Relaxed structures: Sr2ScNbO6

In Sr2ScNbO6, one O atom in 24 (site 2 of 3) was replaced by S or Cl. All runs used one cell of 40 atoms, in which the atoms and the lattice relaxed.

Sr2ScNbO6 (P21/c), relaxed in r2SCAN:
{"group": "P2_1/c", "cell": {"a": 5.701, "b": 5.706, "c": 9.861, "beta": 125.27}, "sites": [["Nb", "2d", 0.5, 0, 0.5], ["O", "4e", 0.1963, 0.0102, 0.2567], ["O", "4e", 0.2613, 0.7166, 0.0313], ["O", "4e", 0.3163, 0.229, 0.032], ["Sc", "2a", 0, 0, 0], ["Sr", "4e", 0.2541, 0.0212, 0.7499]]}

Sr2ScNbO6 (P21/c), relaxed in r2SCAN+D3(BJ)-ATM:
{"group": "P2_1/c", "cell": {"a": 5.69, "b": 5.692, "c": 9.84, "beta": 125.27}, "sites": [["Nb", "2d", 0.5, 0, 0.5], ["O", "4e", 0.1955, 0.0102, 0.2566], ["O", "4e", 0.2611, 0.7164, 0.0316], ["O", "4e", 0.3168, 0.2284, 0.0323], ["Sc", "2a", 0, 0, 0], ["Sr", "4e", 0.2541, 0.0214, 0.7499]]}

Cl substituting for O (site 2 of 3) in Sr2ScNbO6 (P21/c), 1 in 24, spin-polarized, relaxed in r2SCAN (doubtful: the cells may differ in a second way, such as a distortion that only some of them made, so their differences needn't come from the stated change):
40
Lattice="5.7396 5.7217 -0.0359 -5.8442 5.8263 0.0228 -5.8221 0.043 8.0881" pbc="T T T"
O -1.642 4.422 0.028
O 4.144 4.383 -0.017
O -4.278 7.169 0.026
Sc -0.045 0.016 0.078
Nb -2.909 2.867 0.076
O 1.286 9.937 0.199
O 1.323 4.159 0.28
Sr 2.782 5.684 1.904
Sr -2.753 5.963 1.894
Sr -0.149 8.575 1.929
O -2.72 2.631 2.006
O -0.189 5.947 2.027
O -2.798 8.547 1.957
Sr -0.02 2.896 2.054
O -6.172 6.087 2.135
O -4.117 4.679 3.478
O 1.559 4.582 3.863
Sc -3.062 3.101 4.003
O -6.893 4.132 4.01
O -1.259 4.172 4.008
Nb -5.623 5.664 3.987
Nb -0.055 5.803 4.018
O -4.671 7.419 4.046
O 1.039 7.478 4.012
Sc -2.957 8.696 4.031
O -1.697 6.972 4.199
Cl -7.617 6.98 4.565
O -5.477 5.502 5.946
O 0.045 5.627 6.019
Sr -5.882 2.887 6.093
O -3.249 3.261 6.081
Sr -2.885 5.859 6.133
Sr -5.803 8.787 6.097
O -3.146 8.822 6.106
Sr -9.043 5.614 6.417
O -7.302 7.413 7.808
O -7.232 1.634 7.862
Nb -2.984 2.93 8.012
Sc -5.855 5.782 8.011
O -4.302 7.149 8.045

Cl substituting for O (site 2 of 3) in Sr2ScNbO6 (P21/c), 1 in 24, spin-polarized, relaxed in PBEsol (doubtful: the cells may differ in a second way, such as a distortion that only some of them made, so their differences needn't come from the stated change):
40
Lattice="5.7126 5.6934 -0.0379 -5.8062 5.7868 0.0248 -5.7924 0.0374 8.0501" pbc="T T T"
O -1.646 4.413 0.031
O 4.105 4.385 -0.013
O -4.233 7.104 0.032
Sc -0.045 0.016 0.084
Nb -2.891 2.846 0.078
O 1.269 9.864 0.203
O 1.299 4.119 0.285
Sr 2.766 5.655 1.893
Sr -2.721 5.935 1.881
Sr -0.143 8.521 1.924
O -2.687 2.593 2.003
Sr -0.029 2.872 2.045
O -0.186 5.922 2.014
O -2.763 8.49 1.952
O -6.161 6.064 2.129
O -4.086 4.65 3.425
O 1.564 4.564 3.84
Sc -3.042 3.079 3.981
O -6.848 4.096 3.995
O -1.239 4.133 3.985
Nb -5.585 5.627 3.964
Nb -0.051 5.767 4
O -4.652 7.385 4.024
O 1.035 7.445 3.995
Sc -2.934 8.645 4.012
O -1.693 6.924 4.185
Cl -7.573 6.924 4.567
O -5.428 5.459 5.916
O -3.233 3.248 6.047
O 0.048 5.583 5.995
Sr -5.838 2.871 6.062
Sr -2.858 5.826 6.116
Sr -5.766 8.73 6.062
O -3.137 8.769 6.075
Sr -9 5.564 6.391
O -7.173 1.634 7.809
O -7.24 7.378 7.765
Nb -2.966 2.91 7.973
Sc -5.819 5.742 7.97
O -4.256 7.079 8.01

Cl substituting for O (site 2 of 3) in Sr2ScNbO6 (P21/c), 1 in 24, spin-polarized, relaxed in r2SCAN+D3(BJ)-ATM (doubtful: the cells may differ in a second way, such as a distortion that only some of them made, so their differences needn't come from the stated change):
40
Lattice="5.7271 5.7097 -0.0374 -5.8281 5.8105 0.0227 -5.8087 0.04 8.0712" pbc="T T T"
O -1.636 4.412 0.028
O 4.135 4.376 -0.018
O -4.266 7.151 0.026
Sc -0.043 0.014 0.08
Nb -2.901 2.859 0.076
O 1.284 9.915 0.201
O 1.319 4.15 0.279
Sr 2.775 5.673 1.899
Sr -2.744 5.947 1.885
Sr -0.145 8.554 1.922
O -2.708 2.62 2.004
Sr -0.021 2.887 2.046
O -0.187 5.933 2.021
O -2.787 8.525 1.953
O -6.161 6.074 2.13
O -4.105 4.667 3.461
O 1.56 4.574 3.856
Sc -3.056 3.091 3.994
O -6.876 4.119 4.003
O -1.252 4.158 4
Nb -5.607 5.647 3.977
Nb -0.055 5.787 4.009
O -4.662 7.404 4.037
O 1.037 7.463 4.002
Sc -2.949 8.673 4.021
O -1.695 6.954 4.19
Cl -7.598 6.959 4.559
O -5.458 5.486 5.933
O 0.045 5.613 6.007
Sr -5.865 2.877 6.081
O -3.242 3.254 6.065
Sr -2.874 5.842 6.123
Sr -5.789 8.762 6.083
O -3.139 8.798 6.092
Sr -9.02 5.596 6.402
O -7.212 1.628 7.845
O -7.281 7.391 7.787
Nb -2.976 2.921 7.994
Sc -5.839 5.764 7.992
O -4.29 7.129 8.03

Cl substituting for O (site 2 of 3) in Sr2ScNbO6 (P21/c), 1 in 24, spin-polarized, relaxed in HSE06 (doubtful: the cells may differ in a second way, such as a distortion that only some of them made, so their differences needn't come from the stated change):
40
Lattice="5.7247 5.7018 -0.0287 -5.842 5.819 0.0241 -5.8094 0.0554 8.0679" pbc="T T T"
O -1.637 4.404 0.025
O 4.137 4.36 -0.01
O -4.289 7.17 0.024
Sc -0.044 0.015 0.076
Nb -2.909 2.864 0.071
O 1.279 9.917 0.201
O 1.329 4.156 0.279
Sr 2.774 5.674 1.893
Sr -2.751 5.949 1.886
Sr -0.162 8.551 1.923
O -2.726 2.649 1.997
Sr -0.02 2.892 2.048
O -0.2 5.932 2.033
O -2.808 8.527 1.957
O -6.155 6.072 2.137
O -4.105 4.691 3.5
O 1.545 4.579 3.853
Sc -3.058 3.099 3.994
O -6.878 4.141 3.999
O -1.253 4.168 4.004
Nb -5.614 5.659 3.98
Nb -0.06 5.791 4.013
O -4.682 7.411 4.044
O 1.029 7.456 4.005
Sc -2.961 8.679 4.027
O -1.696 6.956 4.195
Cl -7.616 6.966 4.549
O -5.476 5.505 5.929
O 0.044 5.623 6.002
Sr -5.87 2.887 6.083
O -3.235 3.252 6.074
Sr -2.886 5.846 6.131
Sr -5.804 8.777 6.09
O -3.146 8.811 6.098
Sr -9.033 5.617 6.413
O -7.306 7.406 7.801
O -7.234 1.636 7.85
Nb -2.977 2.931 7.998
Sc -5.846 5.778 7.996
O -4.307 7.153 8.033
